Relaxed structures: Pt3Se4S2

Sheets with different numbers of (0001) layers were taken from layered Pt3Se4S2, stacked as in the bulk. Each sheet stands free in vacuum, and its atoms and in-plane lattice relaxed.

A sheet of Pt3Se4S2 (R3), 1 layer, relaxed in PBE+D3(BJ) (GPAW):
9
Lattice="6.3148 0 0 -3.1574 5.4688 0 0 0 15.5939" pbc="T T F"
Se 1.052 1.823 6.434
S 4.21 0 6.582
S -2.105 3.646 6.582
Pt 3.182 1.823 7.791
Pt -0.013 3.668 7.791
Pt 3.145 5.447 7.791
Se 2.093 0.021 9.139
Se -1.029 1.823 9.139
Se 2.093 3.625 9.139

A sheet of Pt3Se4S2 (R3), 2 layers, relaxed in PBE+D3(BJ) (GPAW):
18
Lattice="6.3589 0 0 -3.1794 5.5069 0 0 0 20.3736" pbc="T T F"
Se 1.06 1.836 6.377
S 4.239 0 6.517
S -2.12 3.671 6.523
Pt 3.205 1.833 7.727
Pt -0.011 3.695 7.727
Pt 3.164 5.486 7.727
Se 2.104 0.018 9.039
Se -1.036 1.84 9.039
Se 2.112 3.649 9.039
Se 4.239 0 11.323
S 1.06 1.836 11.455
S -2.12 3.671 11.451
Pt 0.028 0 12.636
Pt 3.166 1.86 12.636
Pt -0.014 3.647 12.636
Se 2.15 0.001 13.982
Se 5.284 1.809 13.982
Se 2.104 3.697 13.982
